Relaxed structures: PaSO

In PaSO, one S atom in 8 was replaced by N, P or As. All runs used one cell of 24 atoms, in which the atoms and the lattice relaxed.

PaSO (F-43m), relaxed in r2SCAN:
{"group": "F-43m", "cell": {"a": 6.028}, "sites": [["O", "4c", 0.25, 0.25, 0.25], ["Pa", "4a", 0, 0, 0], ["S", "4d", 0.25, 0.25, 0.75]]}

PaSO (F-43m), relaxed in r2SCAN+SOC:
{"group": "F-43m", "cell": {"a": 6.039}, "sites": [["O", "4c", 0.25, 0.25, 0.25], ["Pa", "4a", 0, 0, 0], ["S", "4d", 0.25, 0.25, 0.75]]}

N substituting for S in PaSO (F-43m), 1 in 8, relaxed in r2SCAN:
{"group": "F-43m", "cell": {"a": 11.992}, "sites": [["N", "4d", 0.25, 0.25, 0.75], ["O", "4a", 0, 0, 0], ["O", "4b", 0, 0, 0.5], ["O", "24g", 0.0234, 0.25, 0.75], ["Pa", "16e", 0.1168, 0.1168, 0.1168], ["Pa", "16e", 0.142, 0.142, 0.642], ["S", "4c", 0.25, 0.25, 0.25], ["S", "24f", 0, 0, 0.2586]]}

N substituting for S in PaSO (F-43m), 1 in 8, relaxed in PBEsol:
{"group": "F-43m", "cell": {"a": 11.847}, "sites": [["N", "4d", 0.25, 0.25, 0.75], ["O", "4a", 0, 0, 0], ["O", "4b", 0, 0, 0.5], ["O", "24g", 0.0203, 0.25, 0.75], ["Pa", "16e", 0.117, 0.117, 0.117], ["Pa", "16e", 0.1417, 0.1417, 0.6417], ["S", "4c", 0.25, 0.25, 0.25], ["S", "24f", 0, 0, 0.2597]]}

N substituting for S in PaSO (F-43m), 1 in 8, relaxed in r2SCAN+SOC:
{"group": "F-43m", "cell": {"a": 12.014}, "sites": [["N", "4d", 0.25, 0.25, 0.75], ["O", "4a", 0, 0, 0], ["O", "4b", 0, 0, 0.5], ["O", "24g", 0.0248, 0.25, 0.75], ["Pa", "16e", 0.1171, 0.1171, 0.1171], ["Pa", "16e", 0.142, 0.142, 0.642], ["S", "4c", 0.25, 0.25, 0.25], ["S", "24f", 0, 0, 0.2583]]}

P substituting for S in PaSO (F-43m), 1 in 8, relaxed in r2SCAN:
{"group": "F-43m", "cell": {"a": 12.073}, "sites": [["O", "4a", 0, 0, 0], ["O", "4b", 0, 0, 0.5], ["O", "24g", 0.0102, 0.25, 0.25], ["P", "4d", 0.25, 0.25, 0.75], ["Pa", "16e", 0.1243, 0.1243, 0.6243], ["Pa", "16e", 0.1269, 0.1269, 0.1269], ["S", "4c", 0.25, 0.25, 0.25], ["S", "24f", 0, 0, 0.2496]]}

P substituting for S in PaSO (F-43m), 1 in 8, relaxed in PBEsol:
{"group": "F-43m", "cell": {"a": 11.939}, "sites": [["O", "4a", 0, 0, 0], ["O", "4b", 0, 0, 0.5], ["O", "24g", 0.0089, 0.25, 0.25], ["P", "4d", 0.25, 0.25, 0.75], ["Pa", "16e", 0.1243, 0.1243, 0.6243], ["Pa", "16e", 0.1267, 0.1267, 0.1267], ["S", "4c", 0.25, 0.25, 0.25], ["S", "24f", 0, 0, 0.2494]]}

P substituting for S in PaSO (F-43m), 1 in 8, relaxed in r2SCAN+SOC:
{"group": "F-43m", "cell": {"a": 12.099}, "sites": [["O", "4a", 0, 0, 0], ["O", "4b", 0, 0, 0.5], ["O", "24g", 0.0124, 0.25, 0.25], ["P", "4d", 0.25, 0.25, 0.75], ["Pa", "16e", 0.1239, 0.1239, 0.6239], ["Pa", "16e", 0.1274, 0.1274, 0.1274], ["S", "4c", 0.25, 0.25, 0.25], ["S", "24f", 0, 0, 0.2493]]}

As substituting for S in PaSO (F-43m), 1 in 8, relaxed in r2SCAN:
{"group": "F-43m", "cell": {"a": 12.139}, "sites": [["As", "4d", 0.25, 0.25, 0.75], ["O", "4a", 0, 0, 0], ["O", "4b", 0, 0, 0.5], ["O", "24g", 0.0181, 0.25, 0.25], ["Pa", "16e", 0.1198, 0.1198, 0.6198], ["Pa", "16e", 0.1293, 0.1293, 0.1293], ["S", "4c", 0.25, 0.25, 0.25], ["S", "24f", 0, 0, 0.2477]]}

As substituting for S in PaSO (F-43m), 1 in 8, relaxed in PBEsol:
{"group": "F-43m", "cell": {"a": 12.003}, "sites": [["As", "4d", 0.25, 0.25, 0.75], ["O", "4a", 0, 0, 0], ["O", "4b", 0, 0, 0.5], ["O", "24g", 0.0167, 0.25, 0.25], ["Pa", "16e", 0.1194, 0.1194, 0.6194], ["Pa", "16e", 0.1292, 0.1292, 0.1292], ["S", "4c", 0.25, 0.25, 0.25], ["S", "24f", 0, 0, 0.247]]}

As substituting for S in PaSO (F-43m), 1 in 8, relaxed in r2SCAN+SOC:
{"group": "F-43m", "cell": {"a": 12.169}, "sites": [["As", "4d", 0.25, 0.25, 0.75], ["O", "4a", 0, 0, 0], ["O", "4b", 0, 0, 0.5], ["O", "24g", 0.0204, 0.25, 0.25], ["Pa", "16e", 0.1197, 0.1197, 0.6197], ["Pa", "16e", 0.1296, 0.1296, 0.1296], ["S", "4c", 0.25, 0.25, 0.25], ["S", "24f", 0, 0, 0.2477]]}
